Relaxed structures: Pb3CdS4

The Cd and Pb atoms of Pb3CdS4 were arranged in different patterns on the sites that they share. All patterns used one cell of 16 atoms with 8 of these sites, and the atoms and the lattice relaxed.

Pb3CdS4 (P4/mmm), P4/mmm order, relaxed in PBEsol (VASP):
{"group": "P4/mmm", "cell": {"a": 4.119, "c": 11.485}, "sites": [["Cd", "1b", 0, 0, 0.5], ["Pb", "1a", 0, 0, 0], ["Pb", "2h", 0.5, 0.5, 0.2581], ["S", "1c", 0.5, 0.5, 0], ["S", "1d", 0.5, 0.5, 0.5], ["S", "2g", 0, 0, 0.2677]]}

Pb3CdS4 (I4/mmm), unstable to distortion according to a learned potential, relaxed in PBEsol (VASP):
{"group": "I4/mmm", "cell": {"a": 5.813, "c": 22.983}, "sites": [["Cd", "4e", 0, 0, 0.122], ["Pb", "4c", 0, 0.5, 0], ["Pb", "4d", 0, 0.5, 0.25], ["Pb", "4e", 0, 0, 0.3737], ["S", "2a", 0, 0, 0], ["S", "2b", 0, 0, 0.5], ["S", "4e", 0, 0, 0.2374], ["S", "8g", 0, 0.5, 0.1242]]}

Pb3CdS4 (Imma), relaxed in PBEsol (VASP):
{"group": "Imma", "cell": {"a": 5.842, "b": 5.846, "c": 22.847}, "sites": [["Cd", "4e", 0, 0.25, 0.3099], ["Pb", "4e", 0, 0.25, 0.0669], ["Pb", "4e", 0, 0.25, 0.564], ["Pb", "4e", 0, 0.25, 0.8105], ["S", "4e", 0, 0.25, 0.197], ["S", "4e", 0, 0.25, 0.4234], ["S", "4e", 0, 0.25, 0.6851], ["S", "4e", 0, 0.25, 0.94]]}
